Relaxed structures: TaCo4Ag

One point defect at a time was put into TaCo4Ag: Ag vacancy; Ag-on-Ta antisite; O interstitial. The perfect cell has 24 atoms. Its lattice was held, and the atoms relaxed.

TaCo4Ag (F-43m), spin-polarized, relaxed in r2SCAN:
{"group": "F-43m", "cell": {"a": 6.739}, "sites": [["Ag", "4d", 0.25, 0.25, 0.75], ["Co", "16e", 0.1258, 0.1258, 0.3742], ["Ta", "4a", 0, 0, 0]]}

A neutral Ag vacancy in TaCo4Ag (F-43m), 24-atom cell, spin-polarized, relaxed in r2SCAN:
{"group": "P-43m", "cell": {"a": 6.739}, "sites": [["Ag", "3c", 0, 0.5, 0.5], ["Co", "4e", 0.3756, 0.3756, 0.6244], ["Co", "12i", 0.1223, 0.1223, 0.6282], ["Ta", "4e", 0.2463, 0.2463, 0.2463]]}

A neutral Ag vacancy in TaCo4Ag (F-43m), 24-atom cell, spin-polarized, relaxed in PBEsol:
{"group": "P-43m", "cell": {"a": 6.628}, "sites": [["Ag", "3c", 0, 0.5, 0.5], ["Co", "4e", 0.3748, 0.3748, 0.6252], ["Co", "12i", 0.1234, 0.1234, 0.6286], ["Ta", "4e", 0.2422, 0.2422, 0.2422]]}

A neutral Ag-on-Ta antisite in TaCo4Ag (F-43m), 24-atom cell, spin-polarized, relaxed in r2SCAN:
{"group": "P-43m", "cell": {"a": 6.739}, "sites": [["Ag", "1a", 0, 0, 0], ["Ag", "4e", 0.25, 0.25, 0.75], ["Co", "4e", 0.376, 0.376, 0.376], ["Co", "12i", 0.1267, 0.1267, 0.3769], ["Ta", "3c", 0, 0.5, 0.5]]}

A neutral Ag-on-Ta antisite in TaCo4Ag (F-43m), 24-atom cell, spin-polarized, relaxed in PBEsol:
{"group": "P-43m", "cell": {"a": 6.628}, "sites": [["Ag", "1a", 0, 0, 0], ["Ag", "4e", 0.2486, 0.2486, 0.7514], ["Co", "4e", 0.3761, 0.3761, 0.3761], ["Co", "12i", 0.1273, 0.1273, 0.3789], ["Ta", "3c", 0, 0.5, 0.5]]}

A neutral O interstitial in TaCo4Ag (F-43m), 24-atom cell, spin-polarized, relaxed in r2SCAN:
25
Lattice="0 6.7391 0 0 0 -6.7391 -6.7391 0 0" pbc="T T T"
Ta -6.723 0.016 -6.654
Co -4.239 0.824 -5.834
Co -5.915 2.5 -5.834
O -2.526 4.213 -5.815
Co -0.676 4.284 -5.761
Co -2.455 6.063 -5.761
Ag -1.665 1.698 -4.967
Ag -5.041 5.074 -4.967
Co -5.87 0.869 -4.168
Co -4.211 2.528 -4.162
Co -0.786 5.953 -4.107
Co -2.443 4.296 -3.967
Ta -3.366 0.019 -3.285
Ta -6.72 3.373 -3.285
Co -0.864 0.854 -2.451
Co -2.531 2.497 -2.476
Co -4.242 4.208 -2.476
Co -5.885 5.875 -2.451
Ag -5.153 1.586 -1.711
Ag -1.666 5.073 -1.598
Co -2.538 0.822 -0.808
Co -0.859 2.507 -0.782
Co -5.917 4.201 -0.808
Co -4.233 5.88 -0.782
Ta -3.61 3.129 -0.169

A neutral O interstitial in TaCo4Ag (F-43m), 24-atom cell, spin-polarized, relaxed in PBEsol:
25
Lattice="0 6.6285 0 0 0 -6.6285 -6.6285 0 0" pbc="T T T"
Ta -6.604 0.024 -6.556
Co -4.165 0.813 -5.748
Co -5.816 2.463 -5.748
O -2.428 4.201 -5.676
Co -0.675 4.196 -5.681
Co -2.432 5.954 -5.681
Ag -1.652 1.669 -4.9
Ag -4.96 4.976 -4.9
Co -5.797 0.832 -4.095
Co -4.154 2.475 -4.07
Co -0.774 5.855 -4.021
Co -2.432 4.196 -3.923
Ta -3.308 0.024 -3.224
Ta -6.605 3.321 -3.224
Co -0.847 0.832 -2.416
Co -2.5 2.464 -2.435
Co -4.165 4.128 -2.435
Co -5.797 5.781 -2.416
Ag -5.063 1.565 -1.683
Ag -1.652 4.976 -1.579
Co -2.501 0.813 -0.785
Co -0.822 2.474 -0.774
Co -5.815 4.128 -0.785
Co -4.154 5.807 -0.774
Ta -3.539 3.089 -0.157
